Relaxed structures: Pt2In3

The outermost plane of In on both faces of a (0001) film of Pt2In3 was replaced by Zn, Ga or Sn. The film has 10 atoms in its cell. They relaxed, at the in-plane lattice that an earlier step gave it.

A (0001) film of Pt2In3, about 11 Å thick, relaxed in PBEsol (VASP):
10
Lattice="4.5425 0 0 -2.2713 3.934 0 0 0 22.4403" pbc="T T F"
In 2.271 1.311 6.515
Pt 0 2.623 7.492
In 0 0 8.384
Pt 2.271 1.311 9.412
In 0 2.623 10.327
In 2.271 1.311 12.113
Pt 0 2.623 13.028
In 0 0 14.056
Pt 2.271 1.311 14.948
In 0 2.623 15.925

A (0001) film of Pt2In3, about 11 Å thick, relaxed in r2SCAN (VASP):
10
Lattice="4.5425 0 0 -2.2713 3.934 0 0 0 22.4403" pbc="T T F"
In 2.271 1.311 6.459
Pt 0 2.623 7.431
In 0 0 8.351
Pt 2.271 1.311 9.407
In 0 2.623 10.316
In 2.271 1.311 12.125
Pt 0 2.623 13.033
In 0 0 14.089
Pt 2.271 1.311 15.009
In 0 2.623 15.982

A (0001) film of Pt2In3, about 11 Å thick, with Zn for the outermost In, relaxed in PBEsol (VASP):
10
Lattice="4.5425 0 0 -2.2713 3.934 0 0 0 22.4106" pbc="T T F"
Zn 2.271 1.311 6.813
Pt 0 2.623 7.558
In 0 0 8.194
Pt 2.271 1.311 9.4
In 0 2.623 10.323
In 2.271 1.311 12.088
Pt 0 2.623 13.01
In 0 0 14.217
Pt 2.271 1.311 14.853
Zn 0 2.623 15.598

A (0001) film of Pt2In3, about 11 Å thick, with Zn for the outermost In, relaxed in r2SCAN (VASP):
10
Lattice="4.5425 0 0 -2.2713 3.934 0 0 0 22.4106" pbc="T T F"
Zn 2.271 1.311 6.782
Pt 0 2.623 7.5
In 0 0 8.147
Pt 2.271 1.311 9.4
In 0 2.623 10.306
In 2.271 1.311 12.105
Pt 0 2.623 13.011
In 0 0 14.263
Pt 2.271 1.311 14.91
Zn 0 2.623 15.629

A (0001) film of Pt2In3, about 11 Å thick, with Ga for the outermost In, relaxed in PBEsol (VASP):
10
Lattice="4.5425 0 0 -2.2713 3.934 0 0 0 22.4106" pbc="T T F"
Ga 2.271 1.311 6.749
Pt 0 2.623 7.461
In 0 0 8.296
Pt 2.271 1.311 9.402
In 0 2.623 10.295
In 2.271 1.311 12.115
Pt 0 2.623 13.009
In 0 0 14.114
Pt 2.271 1.311 14.949
Ga 0 2.623 15.661

A (0001) film of Pt2In3, about 11 Å thick, with Ga for the outermost In, relaxed in r2SCAN (VASP):
10
Lattice="4.5425 0 0 -2.2713 3.934 0 0 0 22.4106" pbc="T T F"
Ga 2.271 1.311 6.712
Pt 0 2.623 7.397
In 0 0 8.253
Pt 2.271 1.311 9.398
In 0 2.623 10.282
In 2.271 1.311 12.129
Pt 0 2.623 13.013
In 0 0 14.158
Pt 2.271 1.311 15.013
Ga 0 2.623 15.699

A (0001) film of Pt2In3, about 11 Å thick, with Sn for the outermost In, relaxed in PBEsol (VASP):
10
Lattice="4.5425 0 0 -2.2713 3.934 0 0 0 22.4106" pbc="T T F"
Sn 2.271 1.311 6.445
Pt 0 2.623 7.515
In 0 0 8.368
Pt 2.271 1.311 9.351
In 0 2.623 10.327
In 2.271 1.311 12.084
Pt 0 2.623 13.06
In 0 0 14.043
Pt 2.271 1.311 14.895
Sn 0 2.623 15.966

A (0001) film of Pt2In3, about 11 Å thick, with Sn for the outermost In, relaxed in r2SCAN (VASP):
10
Lattice="4.5425 0 0 -2.2713 3.934 0 0 0 22.4106" pbc="T T F"
Sn 2.271 1.311 6.385
Pt 0 2.623 7.464
In 0 0 8.329
Pt 2.271 1.311 9.349
In 0 2.623 10.316
In 2.271 1.311 12.094
Pt 0 2.623 13.062
In 0 0 14.082
Pt 2.271 1.311 14.947
Sn 0 2.623 16.026
